Relaxed structures: TiBiFe2O6

A uniaxial stress strained TiBiFe2O6 along [0001]. Positive strain is tensile. Indices refer to the conventional cell of the ordered crystal (R3). The atoms and the rest of the lattice relaxed, so that the only stress is the imposed one.

TiBiFe2O6 (R3), spin-polarized, relaxed in PBEsol (VASP):
{"group": "R3", "cell": {"a": 5.27, "c": 14.058}, "sites": [["Bi", "3a", 0, 0, 0.4977], ["Fe", "3a", 0, 0, 0.2218], ["Fe", "3a", 0, 0, 0.7144], ["O", "9b", 0.0023, 0.3276, 0.6223], ["O", "9b", 0.0901, 0.7287, 0.7803], ["Ti", "3a", 0, 0, 0.0122]]}

TiBiFe2O6 (R3), -0.8% uniaxial strain along [0001], spin-polarized, relaxed in PBEsol (VASP):
{"group": "R3", "cell": {"a": 5.28, "c": 13.944}, "sites": [["Bi", "3a", 0, 0, 0.4968], ["Fe", "3a", 0, 0, 0.2222], ["Fe", "3a", 0, 0, 0.7145], ["O", "9b", 0.0018, 0.3268, 0.6223], ["O", "9b", 0.0907, 0.7291, 0.7805], ["Ti", "3a", 0, 0, 0.012]]}

TiBiFe2O6 (R3), -1.6% uniaxial strain along [0001], spin-polarized, relaxed in PBEsol (VASP):
{"group": "R3", "cell": {"a": 5.294, "c": 13.832}, "sites": [["Bi", "3a", 0, 0, 0.5039], ["Fe", "3a", 0, 0, 0.2851], ["Fe", "3a", 0, 0, 0.7774], ["O", "9b", 0.0084, 0.34, 0.0445], ["O", "9b", 0.0287, 0.6046, 0.5526], ["Ti", "3a", 0, 0, 0.9883]]}

TiBiFe2O6 (R3), -2.4% uniaxial strain along [0001], spin-polarized, relaxed in PBEsol (VASP):
{"group": "R3", "cell": {"a": 5.306, "c": 13.72}, "sites": [["Bi", "3a", 0, 0, 0.4952], ["Fe", "3a", 0, 0, 0.2229], ["Fe", "3a", 0, 0, 0.7151], ["O", "9b", 0.0014, 0.3264, 0.6221], ["O", "9b", 0.091, 0.7286, 0.7809], ["Ti", "3a", 0, 0, 0.0114]]}

TiBiFe2O6 (R3), -2.4% uniaxial strain along [0001], other dimensions held, spin-polarized, relaxed in PBEsol (VASP):
{"group": "R3", "cell": {"a": 5.27, "c": 13.72}, "sites": [["Bi", "3a", 0, 0, 0.4944], ["Fe", "3a", 0, 0, 0.2231], ["Fe", "3a", 0, 0, 0.7139], ["O", "9b", 0.0005, 0.3251, 0.6223], ["O", "9b", 0.0924, 0.7311, 0.7813], ["Ti", "3a", 0, 0, 0.0117]]}
